Relaxed structures: SrB6

In SrB6, one Sr atom in 8 was replaced by K or Ca. All runs used one cell of 56 atoms, in which the atoms and the lattice relaxed.

K substituting for Sr in SrB6 (Pm-3m), 1 in 8, relaxed in r2SCAN (VASP):
{"group": "Pm-3m", "cell": {"a": 8.385}, "sites": [["B", "24m", 0.1015, 0.2501, 0.2501], ["B", "24m", 0.2505, 0.2505, 0.3988], ["K", "1a", 0, 0, 0], ["Sr", "1b", 0.5, 0.5, 0.5], ["Sr", "3c", 0, 0.5, 0.5], ["Sr", "3d", 0, 0, 0.5]]}

K substituting for Sr in SrB6 (Pm-3m), 1 in 8, relaxed in PBEsol (GPAW):
{"group": "Pm-3m", "cell": {"a": 8.356}, "sites": [["B", "24m", 0.1013, 0.2502, 0.2502], ["B", "24m", 0.2505, 0.2505, 0.399], ["K", "1a", 0, 0, 0], ["Sr", "1b", 0.5, 0.5, 0.5], ["Sr", "3c", 0, 0.5, 0.5], ["Sr", "3d", 0, 0, 0.5]]}

Ca substituting for Sr in SrB6 (Pm-3m), 1 in 8, relaxed in r2SCAN (VASP):
{"group": "Pm-3m", "cell": {"a": 8.368}, "sites": [["B", "24m", 0.1013, 0.2495, 0.2495], ["B", "24m", 0.2496, 0.2496, 0.3982], ["Ca", "1a", 0, 0, 0], ["Sr", "1b", 0.5, 0.5, 0.5], ["Sr", "3c", 0, 0.5, 0.5], ["Sr", "3d", 0, 0, 0.5]]}

Ca substituting for Sr in SrB6 (Pm-3m), 1 in 8, relaxed in PBEsol (GPAW):
{"group": "Pm-3m", "cell": {"a": 8.338}, "sites": [["B", "24m", 0.1011, 0.2495, 0.2495], ["B", "24m", 0.2496, 0.2496, 0.3985], ["Ca", "1a", 0, 0, 0], ["Sr", "1b", 0.5, 0.5, 0.5], ["Sr", "3c", 0, 0.5, 0.5], ["Sr", "3d", 0, 0, 0.5]]}
